Hf2Zr2C3N (R3m)

The starting structure is that of Hf4C3N (R-3m), with 1/2 of the Hf replaced by Zr in one ordered arrangement.

Method
Structure relaxed by LDA in the program VASP. Relaxed separately: the machine-learned potential PET-MAD-S 1.6.

Computing times, on virtual CPUs of a shared server
Method | k-points | One run
LDA (VASP) | 13×13×13 | 3.7 min on 4 CPUs
LAK (VASP) | 13×13×13 | 5.2 min on 16 CPUs
PET-MAD-S 1.6 | n/a | under 1 s on 1 CPU
One run is the wall time to compute the 8-atom cell from scratch, at fixed geometry with those k-points, plus any analysis of its bands, orbitals and charges, which differs between methods.

The density of states is a broadened average over interpolated bands, and can be 20% or more from the value at the Fermi level itself. The formation energy's elemental references include diamond-cubic C.

Structure
The crystal is trigonal (R3m). Its primitive cell in POSCAR format:
Hf2Zr2C3N
1.0
-3.2473 0 0
1.6236 -2.8122 0
1.6236 0.9374 10.5801
C N Zr Hf
3 1 2 2
Direct
0.4953 0.7476 0.2429
0.0014 0.5007 0.5022
0.5018 0.2509 0.7527
0.0015 0.0008 0.0023
0.2508 0.1254 0.3762
0.2484 0.6242 0.8726
0.7496 0.8748 0.6243
0.7512 0.3756 0.1268

Properties
Property | LDA | PET-MAD-S 1.6
Formation energy (eV/atom) | −1.321 | −1.358
Volume per atom (Å³) | 12.08 | 12.60
Bulk modulus (GPa) | n/a | 219
Density of states at E_F (states/eV per atom) | 0.16 | n/a

It has no band gap in LDA, and the states at the Fermi level are mainly Zr d, Hf d and C p.

Stability
At 0 K, PET-MAD-S 1.6 finds no imaginary vibration in a supercell of 32 atoms.